Relaxed structures: Li2TaNbO6

Biaxial strain was applied to Li2TaNbO6 in the (0001) plane. Positive strain is tensile. Indices refer to the conventional cell of the ordered crystal (R-3). The atoms and the rest of the lattice relaxed, so that the only stress is the imposed one.

Li2TaNbO6 (R-3), -1.5% biaxial strain in the (0001) plane, relaxed in PBE (VASP):
{"group": "R-3", "cell": {"a": 5.132, "c": 14.002}, "sites": [["Li", "6c", 0, 0, 0.2825], ["Nb", "3a", 0, 0, 0], ["O", "18f", 0.0054, 0.3779, 0.2526], ["Ta", "3b", 0, 0, 0.5]]}

Li2TaNbO6 (R-3), +1.5% biaxial strain in the (0001) plane, relaxed in PBE (VASP):
{"group": "R-3", "cell": {"a": 5.288, "c": 13.708}, "sites": [["Li", "6c", 0, 0, 0.2728], ["Nb", "3a", 0, 0, 0], ["O", "18f", 0.0042, 0.6173, 0.2521], ["Ta", "3b", 0, 0, 0.5]]}

Li2TaNbO6 (R-3), +3% biaxial strain in the (0001) plane, relaxed in PBE (VASP):
{"group": "R-3", "cell": {"a": 5.367, "c": 13.576}, "sites": [["Li", "6c", 0, 0, 0.2694], ["Nb", "3a", 0, 0, 0], ["O", "18f", 0.0038, 0.6114, 0.2519], ["Ta", "3b", 0, 0, 0.5]]}

Li2TaNbO6 (R-3), +3% biaxial strain in the (0001) plane, other dimensions held, relaxed in PBE (VASP):
{"group": "R-3", "cell": {"a": 5.367, "c": 13.852}, "sites": [["Li", "6c", 0, 0, 0.2759], ["Nb", "3a", 0, 0, 0], ["O", "18f", 0.005, 0.6084, 0.2524], ["Ta", "3b", 0, 0, 0.5]]}
